Magnetic moments of CsPrV2O7 (Pmc21)

The starting structure is that of CsNdNb2O7 (Pmc21), with Nd replaced by Pr, and Nb replaced by V.

VASP relaxed the atoms and the lattice in PBE+U, with PBE PAW potentials (O, V_pv, Cs_sv, Pr_3), a 520 eV cutoff, Gaussian smearing of 0.05 eV, U = 3.25 eV on V d and 2×4×4 k-points along the computed cell's own vectors. r2SCAN was run once at that geometry, with no U, from the same starting spins. The spins are collinear and spin–orbit coupling is left out, so no moment has an orbital part. An atom's moment is the part within a sphere round it, so the atoms' moments needn't add up to the cell's.

Computing times, on virtual CPUs of a shared server
Method | k-points | Work | Runs | Total CPU time
PBE+U (VASP) | 2×4×4 | 1 cell of 22 atoms, relaxed | 4 | 2 h
r2SCAN (VASP) | 2×4×4 | 1 cell of 22 atoms, fixed geometry | 1 | 78 min
A total includes any relaxation, mostly from another method's geometry, and further runs for band edges, spin states, other properties or references, whose cells and meshes can differ.

The 4f electrons of Pr are frozen in the core, as in Pr³⁺, so no computed moment includes theirs. By Hund's rules the free ion has 3.2 μB, from spin and orbit together, and a crystal's field can lower that. The PBE+U formation energy is against the pure elements, each relaxed by the same method but with no U on V. It includes the fitted corrections of Wang et al. (2021) that the Materials Project uses: −0.687 eV for each O and −1.700 eV for each V. In a test on known compounds, such values lay typically 0.05 eV per atom from measured enthalpies, and over 0.18 in one case of ten. It doesn't show whether the crystal is stable against other compounds.

The crystal is orthorhombic, Pmc21 (No. 26), with a = 10.913 Å, b = 5.378 Å, c = 5.395 Å. These and the sites are of the conventional cell, and the computed one has 22 atoms.

Element | Site | Position | Spin moment in PBE+U, without the 4f electrons of Pr (μB) | Spin moment in r2SCAN, without the 4f electrons of Pr (μB)
O | 4c | 0.1531, 0.0151, 0.9890 | 0.00 | 0.00
O | 2a | 0, 0.7037, 0.2137 | 0.00 | 0.00
O | 4c | 0.3498, 0.2119, 0.7366 | 0.00 | 0.00
O | 4c | 0.1843, 0.4829, 0.4563 | 0.00 | 0.00
V | 4c | 0.1981, 0.7491, 0.2575 | 0.00 | 0.00
Cs | 2b | 1/2, 0.2614, 0.2425 | 0.00 | 0.00
Pr | 2a | 0, 0.2536, 0.2542 | 0.00 | 0.00

Property | Method and value
Net spin moment of the 22-atom cell, without the 4f electrons of Pr | PBE+U gives 0.00 μB, r2SCAN gives 0.00 μB
Formation energy | PBE+U gives −2.723 eV/atom
Volume | PBE+U gives 14.39 Å³ per atom

In PBE+U the state given has no atom with a moment of 0.1 μB or more, and a gap at the computed k-points. Its spins started with sizes of 3 μB on V. The crystal was first relaxed from a start with parallel spins, and two other patterns of signs were then tried at that geometry. Both ended with much the same moments as the first. An order that wasn't tried may lie lower. The relaxation kept the symmetry of the atoms and their starting spins. Any distortions of under 0.02 Å were then averaged out.